Computed properties of NaAgBi2W4O16 (Cm)

NaAgBi2W4O16 was modelled from AgBiW2O8 (C2/m) by replacing 50% of the Ag by Na in an ordered pattern.

How was it computed?
The geometry is from HSE06 (VASP, 520 eV cutoff) under symmetry constraints. Values from r2SCAN (VASP) and the machine-learned potential MACE-MPA-0 follow a separate relaxation.

Computing times, on virtual CPUs of a shared Intel Xeon server
Method | k-points | One run
HSE06 (VASP) | 2×2×2 | 17 min on 16 CPUs
r2SCAN (VASP) | 4×4×4 | 4 min on 8 CPUs
SCAN+rVV10 (VASP) | 4×4×4 | 4.8 min on 8 CPUs
r2SCANh (VASP) | 2×2×2 | 9.3 min on 16 CPUs
MACE-MPA-0 | n/a | under 1 s on 1 CPU
One run is the wall time to compute the 24-atom cell from scratch, at fixed geometry with those k-points, plus any analysis of its bands, orbitals and charges, which differs between methods. Semilocal runs correct the energies, forces and stresses of HSE06 (VASP) for a coarse k-mesh, and a single run's time leaves them out.

Spin-orbit coupling is left out of the properties listed below, though the crystal holds Bi and W. The HSE06 k-mesh is coarse, which can put its gap about 0.05 eV off.

Where are the atoms?
data_NaAgBi2W4O16
_symmetry_space_group_name_H-M 'Cm'
_symmetry_Int_Tables_number 8
_cell_length_a 10.255
_cell_length_b 11.159
_cell_length_c 7.277
_cell_angle_alpha 90
_cell_angle_beta 128.14
_cell_angle_gamma 90
loop_
_atom_site_label
_atom_site_fract_x
_atom_site_fract_y
_atom_site_fract_z
O1 0.9401 0 0.1689
O2 0.0604 0 0.8341
O3 0.5177 0 0.342
O4 0.4804 0 0.6582
O5 0.4469 0.2514 0.6377
O6 0.0543 0.2503 0.3612
O7 0.3282 0.123 0.908
O8 0.174 0.3779 0.0944
O9 0.276 0.1208 0.2334
O10 0.2237 0.3808 0.7634
Na1 0.7931 0 0.4909
Ag1 0.2004 0 0.5132
W1 0.4996 0.1544 0.499
W2 0.7201 0 0.9782
W3 0.2797 0 0.0201
Bi1 0.0014 0.2251 0.0002

What does the calculation predict?
Property | HSE06 | r2SCAN | MACE-MPA-0
Band gap (eV) | 4.03 | 2.94 | n/a
Formation energy (eV/atom) | −1.857 | −2.029 | n/a
Volume per atom (Å³) | 13.64 | 13.45 | 14.30

In HSE06 the valence edge is mainly O p and Ag d.

What is known of its stability?
At 0 K, MACE-MPA-0 finds it unstable, with imaginary vibration at the zone centre (down to 36i cm⁻¹).